Relaxed structures: CoPt2Ni

Biaxial strain was applied to CoPt2Ni in the (100) plane. Positive strain is tensile. Indices refer to the conventional cell of the ordered crystal (Pmmm). On the tetragonal axes of the simpler crystal in which Co and Ni aren't told apart, (100) is of the type {100}. The atoms and the rest of the lattice relaxed, so that the only stress is the imposed one.

CoPt2Ni (Pmmm), -1.5% biaxial strain in the (100) plane, spin-polarized, relaxed in PBEsol (VASP):
{"group": "Pmmm", "cell": {"a": 2.697, "b": 3.566, "c": 5.256}, "sites": [["Co", "1c", 0, 0, 0.5], ["Ni", "1a", 0, 0, 0], ["Pt", "2t", 0.5, 0.5, 0.2503]]}

CoPt2Ni (Pmmm), +1.5% biaxial strain in the (100) plane, spin-polarized, relaxed in PBEsol (VASP):
{"group": "Pmmm", "cell": {"a": 2.641, "b": 3.675, "c": 5.416}, "sites": [["Co", "1c", 0, 0, 0.5], ["Ni", "1a", 0, 0, 0], ["Pt", "2t", 0.5, 0.5, 0.2508]]}

CoPt2Ni (Pmmm), +3% biaxial strain in the (100) plane, spin-polarized, relaxed in PBEsol (VASP):
{"group": "Pmmm", "cell": {"a": 2.62, "b": 3.729, "c": 5.496}, "sites": [["Co", "1c", 0, 0, 0.5], ["Ni", "1a", 0, 0, 0], ["Pt", "2t", 0.5, 0.5, 0.2511]]}

CoPt2Ni (Pmmm), +3% biaxial strain in the (100) plane, other dimensions held, spin-polarized, relaxed in PBEsol (VASP):
{"group": "Pmmm", "cell": {"a": 2.666, "b": 3.729, "c": 5.496}, "sites": [["Co", "1c", 0, 0, 0.5], ["Ni", "1a", 0, 0, 0], ["Pt", "2t", 0.5, 0.5, 0.251]]}
